Mn2AlPt (P4/mmm)

This crystal was derived from MnAl (P4/mmm) by replacing 50% of the Al by Zn in an ordered pattern, then replacing Zn by Pt.

Structure relaxed by r2SCAN in our DFT code. Relaxed separately: the hybrid HSE06 (our DFT code) and PBEsol (our DFT code).

Computing times, on virtual CPUs of a shared AMD EPYC server
Method | k-points | One run
r2SCAN (our DFT code) | 10×10×11 | 76 s on 1 CPU
r2SCAN (GPAW) | 10×10×11 | not given
PBEsol (our DFT code) | 10×10×11 | 48 s on 1 CPU
r2SCAN+SOC (VASP) | 10×10×11 | not given
LAK (VASP) | 10×10×11 | not given
OFR2 (VASP) | 10×10×11 | not given
HISS (our DFT code) | 8×8×9 | 73 s on 6 CPUs
HSE06 (our DFT code) | 8×8×9 | 1.8 min on 6 CPUs
PBEsol+DMFT (w2dynamics) | 16×16×16 | not given
One run is the wall time to compute the 4-atom cell from scratch, at fixed geometry with those k-points, plus any analysis of its bands, orbitals and charges, which differs between methods. DMFT's k-points and times are for primitive cells, which can have fewer atoms, and one run covers its bands and all the iterations of its loop.

r2SCAN tends to overstate a metal's moments. The formation energy's elemental references include antiferromagnetic fcc Mn. HSE06 tends to make a metal's bands too wide and its moments too large, so a GGA is often nearer to measurement. The density of states is a broadened average over interpolated bands, and can be 20% or more from the value at the Fermi level itself. Bulk Mn2AlPt was computed with parallel spins. At its relaxed geometry under PBEsol, the lower of two antiparallel starts ends about 95 meV per magnetic atom lower, so the moment, gap and stability given are not the ground state's. That test may not hold for r2SCAN, which finds much larger moments.

The crystal is tetragonal (P4/mmm). Its primitive cell in POSCAR format:
Mn2AlPt
1.0
2.6942 -2.6942 0
2.6942 2.6942 0
0 0 3.9762
Pt Al Mn
1 1 2
Direct
0 0.5 0.5
0.5 0 0.5
0 0 0
0.5 0.5 0

At 0 K, PBEsol finds no imaginary vibration at the zone centre, though the hybrid HISS in our DFT code finds almost no stiffness against one strain.

Formation energy (eV/atom): r2SCAN gives −0.620, HSE06 gives −0.591, PBEsol gives −0.357
Spin moment per atom (μB): r2SCAN gives 1.84, HSE06 gives 2.00, PBEsol gives 1.25
Volume per atom (Å³): r2SCAN gives 14.43, HSE06 gives 15.05, PBEsol gives 13.04
Bulk modulus (GPa): r2SCAN gives 148, PBEsol gives 182
Density of states at E_F (states/eV per atom): r2SCAN gives 0.33, HSE06 gives 0.36, PBEsol gives 0.79
Shear modulus (GPa): r2SCAN gives 75, PBEsol gives 83

It has no band gap in r2SCAN. It has none in HISS or HSE06 either. The machine-learned potential SevenNet-0 has no result, as it relaxes the crystal to another structure. Dynamical mean-field theory (PBEsol+DMFT in w2dynamics; U = 6 eV and J = 0.76 eV on Mn d) describes the paramagnet at 600 K. Such results depend on U and J. The paramagnet is a bad metal, in which d electrons of Mn scatter too strongly to form quasiparticles, so it has no mass enhancement. It has unscreened d moments of up to 3.4 μB.